InSc2Hf (P4/mmm)

This crystal was built from MgSc2Hf (P4/mmm) by replacing Mg by In.

Structure relaxed by r2SCAN in our DFT code. Relaxed separately: the hybrid HSE06 (our DFT code).

Computing times, on virtual CPUs of a shared AMD EPYC server
Method | k-points | One run
r2SCAN (our DFT code) | 12×12×4 | 37 s on 1 CPU
MS1 (VASP) | 12×12×4 | not given
r2SCAN+SOC (our DFT code) | 12×12×4 | 81 s on 1 CPU
HSE06 (our DFT code) | 10×10×3 | 65 s on 2 CPUs
One run is the wall time to compute the 4-atom cell from scratch, at fixed geometry with those k-points, plus any analysis of its bands, orbitals and charges, which differs between methods.

The plasma energy is the unscreened one, from the bands' slopes on the Fermi surface, which was sampled on a fine grid of its own, and not on the k-mesh. It is not the plasmon's energy, which is shifted by transitions between bands. Among metals that have been measured, Drude fits to optical data mostly come within 10% of such values for simple and noble metals. They are up to about 40% lower for transition metals and their compounds, and lower still for strongly correlated ones. The mean over directions is a root mean square, and can be far from the value in any one direction: here the values in the basal plane and along c differ by a factor of up to 1.6. Spin-orbit coupling can matter with Hf: in tests on metals with 5d elements, it lowered the plasma energy by 5% typically and 17% at most. The resistivity is only the part that phonons cause in a perfect, ordered crystal, by the Boltzmann equation with harmonic phonons and no thermal expansion. In tests, half of 74 compounds measured 1.1 to 2 times r2SCAN's value, or 1.2 to 2.1 times PBEsol's, in part from their defects. A quarter measured more, carbides often several times as much, and a few about a third less than was computed. Spin-orbit coupling is left out, and can matter with Hf: in tests with Ta, W, Re, Ir and Pt, leaving it out put the resistivity 4 to 36% low. The mean over directions is the inverse of the mean conductivity, and is near a polycrystal's value. HSE06 tends to make a metal's bands too wide and its moments too large, so a GGA is often nearer to measurement.

The crystal is tetragonal, P4/mmm (No. 123), with a = 3.291 Å, c = 8.414 Å. Its sites are In 1c (1/2, 1/2, 0); Sc 2g (0, 0, 0.244); Hf 1d (1/2, 1/2, 1/2).

Formation energy (eV/atom): r2SCAN gives −0.282, HSE06 gives −0.266
Volume per atom (Å³): r2SCAN gives 22.78, HSE06 gives 22.98
Resistivity from phonons at 300 K (mean over directions), in μΩ cm: r2SCAN gives 42.7
Drude plasma energy (mean over directions), in eV: r2SCAN gives 3.84

It has no band gap in r2SCAN, and the states at the Fermi level are mainly Sc d and Hf d. It has none in HSE06 either.

At 0 K, r2SCAN finds no imaginary vibration in a supercell of 128 atoms.